Relaxed structures: VSSe

The amount of Br in VSSe was varied, by putting it in place of one Se atom (site 3 of 4) in cells of 36 and 12 atoms. In each cell the atoms and the lattice relaxed.

Br substituting for Se (site 3 of 4) in VSSe (P3m1), 8.33% Br, spin-polarized, relaxed in PBE+D3(BJ) (VASP):
{"group": "P31m", "cell": {"a": 5.561, "c": 24.02}, "sites": [["Br", "1a", 0, 0, 0.3132], ["S", "1a", 0, 0, 0.4415], ["S", "2b", "1/3", "2/3", 0.4429], ["S", "3c", 0, 0.3333, 0.6814], ["S", "3c", 0, 0.3334, 0.5598], ["S", "3c", 0, 0.3341, 0.1916], ["Se", "1a", 0, 0, 0.8023], ["Se", "1a", 0, 0, 0.9373], ["Se", "2b", "1/3", "2/3", 0.3151], ["Se", "2b", "1/3", "2/3", 0.8023], ["Se", "2b", "1/3", "2/3", 0.9373], ["Se", "3c", 0, 0.3331, 0.0637], ["V", "1a", 0, 0, 0.1329], ["V", "1a", 0, 0, 0.6206], ["V", "2b", "1/3", "2/3", 0.1326], ["V", "2b", "1/3", "2/3", 0.6207], ["V", "3c", 0, 0.3333, 0.8697], ["V", "3c", 0, 0.3382, 0.3839]]}

Br substituting for Se (site 3 of 4) in VSSe (P3m1), 25% Br, spin-polarized, relaxed in PBE+D3(BJ) (VASP):
12
Lattice="1.6046 -2.7792 0 1.6046 2.7792 0 0 0 24.0972" pbc="T T T"
Se 1.605 -0.926 1.518
V 0 0 3.139
Se 1.605 -0.926 4.757
S 0 0 7.655
V 1.605 -0.926 9.113
S 0 0 10.577
S 1.605 -0.926 13.416
V 0 0 14.835
Br 1.605 -0.926 16.541
S 0 0 19.509
V 1.605 -0.926 20.937
Se 0 0 22.586
